Crystal record: TaAg3Zn2 (P4/mmm)

This crystal was modelled from TaCu3Zn2 (P4/mmm) by replacing Cu by Ag.

We optimised the atoms and lattice with plane-wave r2SCAN, keeping the symmetry. For comparison we relaxed it with the hybrid HSE06.

Computing times, on virtual CPUs of a shared AMD EPYC server
Method | k-points | One run
r2SCAN | 12×12×4 | 30 s on 1 CPU
r2SCAN+SOC | 12×12×4 | 46 s on 2 CPUs
HSE06 | 11×11×4 | 30 s on 6 CPUs
One run is the wall time to compute the 6-atom cell from scratch, at fixed geometry with those k-points, plus any analysis of its bands, orbitals and charges, which differs between methods.

The plasma energy is the unscreened one, from the bands' slopes on the Fermi surface, which was sampled on a fine grid of its own, and not on the k-mesh. It is not the plasmon's energy, which is shifted by transitions between bands. Among metals that have been measured, Drude fits to optical data mostly come within 10% of such values for simple and noble metals. They are up to about 40% lower for transition metals and their compounds, and lower still for strongly correlated ones. The mean over directions is a root mean square. Spin-orbit coupling can matter with Ta: in tests on metals with 5d elements, it lowered the plasma energy by 5% typically and 17% at most. The resistivity is only the part that phonons cause in a perfect, ordered crystal, by the Boltzmann equation with harmonic phonons and no thermal expansion. In tests, half of 74 compounds measured 1.1 to 2 times r2SCAN's value, or 1.2 to 2.1 times PBEsol's, in part from their defects. A quarter measured more, carbides often several times as much, and a few about a third less than was computed. Spin-orbit coupling is left out, and can matter with Ta: in tests with Ta, W, Re, Ir and Pt, leaving it out put the resistivity 4 to 36% low. The mean over directions is the inverse of the mean conductivity, and is near a polycrystal's value. HSE06 tends to make a metal's bands too wide and its moments too large, so a GGA is often nearer to measurement.

data_TaAg3Zn2
_symmetry_space_group_name_H-M 'P4/mmm'
_symmetry_Int_Tables_number 123
_cell_length_a 2.858
_cell_length_b 2.858
_cell_length_c 11.839
_cell_angle_alpha 90
_cell_angle_beta 90
_cell_angle_gamma 90
loop_
_atom_site_label
_atom_site_fract_x
_atom_site_fract_y
_atom_site_fract_z
Ag1 0.5 0.5 0.5
Ag2 0.5 0.5 0.1817
Zn1 0 0 0.3393
Ta1 0 0 0

At 0 K, r2SCAN finds no imaginary vibration in a supercell of 300 atoms. In r2SCAN it is unstable against its elements.

Property | r2SCAN | HSE06
Formation energy (eV/atom) | 0.113 | 0.107
Volume per atom (Å³) | 16.12 | 16.52
Resistivity from phonons at 300 K (mean over directions), in μΩ cm | 11.2 | n/a
Drude plasma energy (mean over directions), in eV | 6.74 | n/a

It has no band gap in r2SCAN. It has none in HSE06 either. The machine-learned potential SevenNet-0 has no result, as it relaxes the parent to another structure.